Relaxed structures: CsCoF3

Films of CsCoF3 with (11-20) faces were cut to different thicknesses. Each has the bulk's composition, and bare surfaces. Indices refer to the conventional cell of the ordered crystal (P63/mmc). The in-plane lattice was held at the bulk's, and all atoms relaxed.

CsCoF3 (P63/mmc), spin-polarized, relaxed in HSE06:
{"group": "P6_3/mmc", "cell": {"a": 6.34, "c": 5.405}, "sites": [["Co", "2a", 0, 0, 0], ["Cs", "2c", "1/3", "2/3", 0.25], ["F", "6h", 0.1408, 0.2816, 0.75]]}

CsCoF3 (P63/mmc), spin-polarized, relaxed in PBEsol:
{"group": "P6_3/mmc", "cell": {"a": 6.231, "c": 5.118}, "sites": [["Co", "2a", 0, 0, 0], ["Cs", "2c", "1/3", "2/3", 0.25], ["F", "6h", 0.1456, 0.2912, 0.75]]}

CsCoF3 (P63/mmc), spin-polarized, relaxed in r2SCAN:
{"group": "P6_3/mmc", "cell": {"a": 6.237, "c": 5.331}, "sites": [["Co", "2a", 0, 0, 0], ["Cs", "2c", "1/3", "2/3", 0.25], ["F", "6h", 0.1438, 0.2876, 0.75]]}

CsCoF3 (P63/mmc), spin-polarized, relaxed in r2SCAN+rVV10:
{"group": "P6_3/mmc", "cell": {"a": 6.153, "c": 5.292}, "sites": [["Co", "2a", 0, 0, 0], ["Cs", "2c", "1/3", "2/3", 0.25], ["F", "6h", 0.1459, 0.2919, 0.75]]}

The (11-20) surface of CsCoF3 (P63/mmc), 6.2 Å film, spin-polarized, relaxed in PBEsol:
20
Lattice="10.7919 0 0 0 5.1191 0 0 0 18.8359" pbc="T T F"
F 4.547 1.28 6.786
F 6.245 3.839 6.786
Cs 1.967 1.28 7.911
Cs 8.825 3.839 7.911
Co 5.396 0 8.019
Co 5.396 2.56 8.019
F 7.012 1.28 8.076
F 3.78 3.839 8.076
F 4.626 1.28 9.445
F 10.021 1.28 9.391
F 0.77 3.839 9.391
F 6.166 3.839 9.445
Co 0 0 10.817
F 1.616 1.28 10.76
Co 0 2.56 10.817
F 9.176 3.839 10.76
Cs 7.363 1.28 10.925
Cs 3.429 3.839 10.925
F 9.943 1.28 12.05
F 0.849 3.839 12.05

The (11-20) surface of CsCoF3 (P63/mmc), 6.2 Å film, spin-polarized, relaxed in r2SCAN:
20
Lattice="10.8116 0 0 0 5.3315 0 0 0 18.8359" pbc="T T F"
F 4.569 1.333 6.783
F 6.242 3.999 6.783
Cs 1.949 1.333 7.904
Cs 8.863 3.999 7.904
Co 5.406 0 7.998
F 6.986 1.333 8.046
Co 5.406 2.666 7.998
F 3.826 3.999 8.046
F 4.681 1.333 9.437
F 10.087 1.333 9.399
F 0.725 3.999 9.399
F 6.13 3.999 9.437
Co 0 0 10.838
F 1.58 1.333 10.79
Co 0 2.666 10.838
F 9.231 3.999 10.79
Cs 7.355 1.333 10.932
Cs 3.457 3.999 10.932
F 9.975 1.333 12.052
F 0.836 3.999 12.052

The (11-20) surface of CsCoF3 (P63/mmc), 6.2 Å film, spin-polarized, relaxed in r2SCAN+rVV10:
20
Lattice="10.6572 0 0 0 5.2917 0 0 0 18.8359" pbc="T T F"
F 4.492 1.323 6.76
F 6.165 3.969 6.76
Cs 1.897 1.323 7.92
Cs 8.76 3.969 7.92
Co 5.329 0 7.977
F 6.911 1.323 8.032
Co 5.329 2.646 7.977
F 3.746 3.969 8.032
F 4.597 1.323 9.417
F 9.926 1.323 9.419
F 0.732 3.969 9.419
F 6.06 3.969 9.417
F 1.582 1.323 10.804
F 9.075 3.969 10.804
Co 0 0 10.859
Cs 7.226 1.323 10.916
Co 0 2.646 10.859
Cs 3.431 3.969 10.916
F 9.821 1.323 12.076
F 0.837 3.969 12.076

The (11-20) surface of CsCoF3 (P63/mmc), 9.3 Å film, spin-polarized, relaxed in HSE06:
30
Lattice="10.9962 0 0 0 5.4072 0 0 0 21.9511" pbc="T T F"
F 4.625 1.352 6.607
F 6.371 4.055 6.607
Co 5.498 0 7.794
Co 5.498 2.704 7.794
F 7.073 1.352 7.89
F 3.924 4.055 7.89
Cs 2.076 1.352 7.954
Cs 8.921 4.055 7.954
F 4.757 1.352 9.215
F 6.24 4.055 9.215
F 10.263 1.352 9.615
F 0.734 4.055 9.615
Co 0 0 10.976
F 1.548 1.352 10.976
Cs 7.208 1.352 10.976
Co 0 2.704 10.976
Cs 3.789 4.055 10.976
F 9.448 4.055 10.976
F 10.263 1.352 12.336
F 0.734 4.055 12.336
F 4.757 1.352 12.737
F 6.24 4.055 12.737
Cs 2.076 1.352 13.997
Cs 8.921 4.055 13.997
F 7.073 1.352 14.061
F 3.924 4.055 14.061
Co 5.498 0 14.157
Co 5.498 2.704 14.157
F 4.625 1.352 15.344
F 6.371 4.055 15.344

The (11-20) surface of CsCoF3 (P63/mmc), 9.3 Å film, spin-polarized, relaxed in PBEsol:
30
Lattice="10.7919 0 0 0 5.1191 0 0 0 21.9511" pbc="T T F"
F 4.515 1.28 6.656
F 6.277 3.839 6.656
Co 5.396 0 7.863
Co 5.396 2.56 7.863
Cs 1.982 1.28 8.03
F 7 1.28 7.957
F 3.792 3.839 7.957
Cs 8.81 3.839 8.03
F 4.628 1.28 9.266
F 6.164 3.839 9.266
F 10.041 1.28 9.552
F 0.751 3.839 9.552
Co 0 0 10.976
F 1.596 1.28 10.976
Cs 7.167 1.28 10.976
Co 0 2.56 10.976
Cs 3.625 3.839 10.976
F 9.196 3.839 10.976
F 10.041 1.28 12.4
F 0.751 3.839 12.4
F 4.628 1.28 12.686
F 6.164 3.839 12.686
Cs 1.982 1.28 13.921
Cs 8.81 3.839 13.921
F 7 1.28 13.994
F 3.792 3.839 13.994
Co 5.396 0 14.088
Co 5.396 2.56 14.088
F 4.515 1.28 15.295
F 6.277 3.839 15.295

The (11-20) surface of CsCoF3 (P63/mmc), 9.3 Å film, spin-polarized, relaxed in r2SCAN:
30
Lattice="10.8116 0 0 0 5.3315 0 0 0 21.9511" pbc="T T F"
F 4.543 1.333 6.636
F 6.269 3.999 6.636
Co 5.406 0 7.837
Co 5.406 2.666 7.837
F 6.992 1.333 7.921
F 3.819 3.999 7.921
Cs 2.01 1.333 7.983
Cs 8.802 3.999 7.983
F 4.66 1.333 9.255
F 6.151 3.999 9.255
F 10.071 1.333 9.612
F 0.741 3.999 9.612
Co 0 0 10.976
F 1.552 1.333 10.976
Cs 7.111 1.333 10.976
Co 0 2.666 10.976
Cs 3.701 3.999 10.976
F 9.259 3.999 10.976
F 10.071 1.333 12.339
F 0.741 3.999 12.339
F 4.66 1.333 12.696
F 6.151 3.999 12.696
Cs 2.01 1.333 13.968
F 6.992 1.333 14.03
F 3.819 3.999 14.03
Cs 8.802 3.999 13.968
Co 5.406 0 14.114
Co 5.406 2.666 14.114
F 4.543 1.333 15.315
F 6.269 3.999 15.315

The (11-20) surface of CsCoF3 (P63/mmc), 9.3 Å film, spin-polarized, relaxed in r2SCAN+rVV10:
30
Lattice="10.6572 0 0 0 5.2917 0 0 0 21.9511" pbc="T T F"
F 4.48 1.323 6.62
F 6.177 3.969 6.62
Co 5.329 0 7.842
Co 5.329 2.646 7.842
Cs 1.966 1.323 7.988
F 6.892 1.323 7.981
F 3.766 3.969 7.981
Cs 8.691 3.969 7.988
F 4.529 1.323 9.25
F 6.128 3.969 9.25
F 9.908 1.323 9.611
F 0.749 3.969 9.611
Co 0 0 10.976
F 1.551 1.323 10.976
Cs 7 1.323 10.976
Co 0 2.646 10.976
Cs 3.657 3.969 10.976
F 9.107 3.969 10.976
F 9.908 1.323 12.34
F 0.749 3.969 12.34
F 4.529 1.323 12.701
F 6.128 3.969 12.701
Cs 1.966 1.323 13.963
F 6.892 1.323 13.97
F 3.766 3.969 13.97
Cs 8.691 3.969 13.963
Co 5.329 0 14.109
Co 5.329 2.646 14.109
F 4.48 1.323 15.331
F 6.177 3.969 15.331

The (11-20) surface of CsCoF3 (P63/mmc), 12.5 Å film, spin-polarized, relaxed in HSE06:
40
Lattice="10.9962 0 0 0 5.4072 0 0 0 25.0663" pbc="T T F"
F 4.649 1.352 6.663
F 6.347 4.055 6.663
Co 5.498 0 7.87
Cs 2.073 1.352 7.873
Co 5.498 2.704 7.87
Cs 8.923 4.055 7.873
F 7.07 1.352 7.96
F 3.926 4.055 7.96
F 4.757 1.352 9.287
F 6.239 4.055 9.287
F 10.276 1.352 9.435
F 0.72 4.055 9.435
Co 0 0 10.807
F 1.547 1.352 10.835
Co 0 2.704 10.807
F 9.449 4.055 10.835
Cs 7.259 1.352 11.014
Cs 3.737 4.055 11.014
F 10.222 1.352 12.132
F 0.775 4.055 12.132
F 4.723 1.352 12.935
F 6.273 4.055 12.935
Cs 1.761 1.352 14.052
Cs 9.235 4.055 14.052
F 7.045 1.352 14.232
F 3.951 4.055 14.232
Co 5.498 0 14.259
Co 5.498 2.704 14.259
F 4.778 1.352 15.632
F 6.218 4.055 15.632
F 10.255 1.352 15.779
F 0.741 4.055 15.779
F 1.572 1.352 17.106
F 9.425 4.055 17.106
Co 0 0 17.197
Cs 7.571 1.352 17.193
Co 0 2.704 17.197
Cs 3.425 4.055 17.193
F 10.147 1.352 18.403
F 0.849 4.055 18.403

The (11-20) surface of CsCoF3 (P63/mmc), 12.5 Å film, spin-polarized, relaxed in PBEsol:
40
Lattice="10.7919 0 0 0 5.1191 0 0 0 25.0663" pbc="T T F"
F 4.54 1.28 6.701
F 6.252 3.839 6.701
Co 5.396 0 7.928
Co 5.396 2.56 7.928
Cs 1.99 1.28 7.986
F 6.994 1.28 8.02
F 3.798 3.839 8.02
Cs 8.802 3.839 7.986
F 4.623 1.28 9.322
F 6.169 3.839 9.322
F 10.03 1.28 9.458
F 0.762 3.839 9.458
Co 0 0 10.868
F 1.585 1.28 10.89
Co 0 2.56 10.868
F 9.207 3.839 10.89
Cs 7.167 1.28 11.058
Cs 3.625 3.839 11.058
F 10.011 1.28 12.242
F 0.781 3.839 12.242
F 4.615 1.28 12.825
F 6.177 3.839 12.825
Cs 1.771 1.28 14.008
Cs 9.021 3.839 14.008
Co 5.396 0 14.198
F 6.981 1.28 14.176
Co 5.396 2.56 14.198
F 3.811 3.839 14.176
F 4.634 1.28 15.608
F 6.158 3.839 15.608
F 10.019 1.28 15.744
F 0.773 3.839 15.744
F 1.598 1.28 17.047
F 9.194 3.839 17.047
Co 0 0 17.138
Cs 7.386 1.28 17.08
Co 0 2.56 17.138
Cs 3.406 3.839 17.08
F 9.936 1.28 18.366
F 0.856 3.839 18.366

The (11-20) surface of CsCoF3 (P63/mmc), 12.5 Å film, spin-polarized, relaxed in r2SCAN+rVV10:
40
Lattice="10.6572 0 0 0 5.2917 0 0 0 25.0663" pbc="T T F"
F 4.505 1.323 6.687
F 6.153 3.969 6.687
Co 5.329 0 7.926
Co 5.329 2.646 7.926
Cs 1.968 1.323 7.964
Cs 8.69 3.969 7.964
F 6.89 1.323 8.066
F 3.767 3.969 8.066
F 4.524 1.323 9.33
F 6.133 3.969 9.33
F 9.909 1.323 9.518
F 0.748 3.969 9.518
Co 0 0 10.888
F 1.551 1.323 10.909
Co 0 2.646 10.888
F 9.106 3.969 10.909
Cs 7.037 1.323 11.043
Cs 3.62 3.969 11.043
F 9.877 1.323 12.221
F 0.78 3.969 12.221
F 4.549 1.323 12.846
F 6.109 3.969 12.846
Cs 1.708 1.323 14.023
Cs 8.949 3.969 14.023
Co 5.329 0 14.178
F 6.88 1.323 14.157
Co 5.329 2.646 14.178
F 3.777 3.969 14.157
F 4.581 1.323 15.548
F 6.076 3.969 15.548
F 9.853 1.323 15.736
F 0.805 3.969 15.736
F 1.561 1.323 17.001
F 9.096 3.969 17.001
Co 0 0 17.14
Cs 7.296 1.323 17.102
Co 0 2.646 17.14
Cs 3.361 3.969 17.102
F 9.833 1.323 18.379
F 0.824 3.969 18.379
